Relaxed structures: AuGaTe2

In AuGaTe2, every Au atom was replaced by Cu, Ag or In. Each began in the structure of AuGaTe2, and the atoms and the lattice relaxed within its symmetry.

AuGaTe2 (C2/m), unstable to distortion according to a learned potential, relaxed in r2SCAN (VASP):
{"group": "C2/m", "cell": {"a": 7.104, "b": 4.116, "c": 7.074, "beta": 109.73}, "sites": [["Au", "2d", 0, 0.5, 0.5], ["Ga", "2a", 0, 0, 0], ["Te", "4i", 0.2494, 0, 0.7504]]}

AuGaTe2 (C2/m), unstable to distortion according to a learned potential, relaxed in PBE (GPAW):
{"group": "C2/m", "cell": {"a": 7.165, "b": 4.149, "c": 7.118, "beta": 109.79}, "sites": [["Au", "2d", 0, 0.5, 0.5], ["Ga", "2a", 0, 0, 0], ["Te", "4i", 0.2481, 0, 0.7481]]}

CuGaTe2 (C2/m), relaxed in r2SCAN (VASP):
{"group": "C2/m", "cell": {"a": 6.946, "b": 4.006, "c": 6.895, "beta": 109.61}, "sites": [["Cu", "2d", 0, 0.5, 0.5], ["Ga", "2a", 0, 0, 0], ["Te", "4i", 0.2458, 0, 0.7355]]}

CuGaTe2 (started in C2/m), relaxed in PBE (GPAW) (doubtful: it relaxed to a cell whose proportions differ from the given one's by over 8%):
{"group": "R-3m", "cell": {"a": 4.031, "c": 19.625}, "sites": [["Cu", "3a", 0, 0, 0], ["Ga", "3b", 0, 0, 0.5], ["Te", "6c", 0, 0, 0.2561]]}

AgGaTe2 (C2/m), relaxed in r2SCAN (VASP):
{"group": "C2/m", "cell": {"a": 7.12, "b": 4.105, "c": 7.179, "beta": 109.22}, "sites": [["Ag", "2d", 0, 0.5, 0.5], ["Ga", "2a", 0, 0, 0], ["Te", "4i", 0.2478, 0.5, 0.241]]}

AgGaTe2 (started in C2/m), relaxed in PBE (GPAW) (doubtful: it relaxed to a cell whose proportions differ from the given one's by over 8%):
{"group": "R-3m", "cell": {"a": 4.14, "c": 20.336}, "sites": [["Ag", "3a", 0, 0, 0], ["Ga", "3b", 0, 0, 0.5], ["Te", "6c", 0, 0, 0.2484]]}

InGaTe2 (C2/m), relaxed in r2SCAN (VASP):
{"group": "C2/m", "cell": {"a": 7.404, "b": 4.275, "c": 7.451, "beta": 109.41}, "sites": [["Ga", "2a", 0, 0, 0], ["In", "2d", 0, 0.5, 0.5], ["Te", "4i", 0.2472, 0.5, 0.2423]]}

InGaTe2 (started in C2/m), relaxed in PBE (GPAW) (doubtful: it relaxed to a cell whose proportions differ from the given one's by over 8%):
{"group": "R-3m", "cell": {"a": 4.297, "c": 21.208}, "sites": [["Ga", "3b", 0, 0, 0.5], ["In", "3a", 0, 0, 0], ["Te", "6c", 0, 0, 0.247]]}

AgGaTe2 (C2/m), held on the lattice of AuGaTe2, relaxed in r2SCAN (VASP):
{"group": "C2/m", "cell": {"a": 7.106, "b": 4.116, "c": 7.071, "beta": 109.73}, "sites": [["Ag", "2d", 0, 0.5, 0.5], ["Ga", "2a", 0, 0, 0], ["Te", "4i", 0.2485, 0.5, 0.242]]}

AgGaTe2 (C2/m), held on the lattice of AuGaTe2, relaxed in PBE (GPAW):
{"group": "C2/m", "cell": {"a": 7.165, "b": 4.15, "c": 7.117, "beta": 109.79}, "sites": [["Ag", "2d", 0, 0.5, 0.5], ["Ga", "2a", 0, 0, 0], ["Te", "4i", 0.2497, 0.5, 0.2456]]}
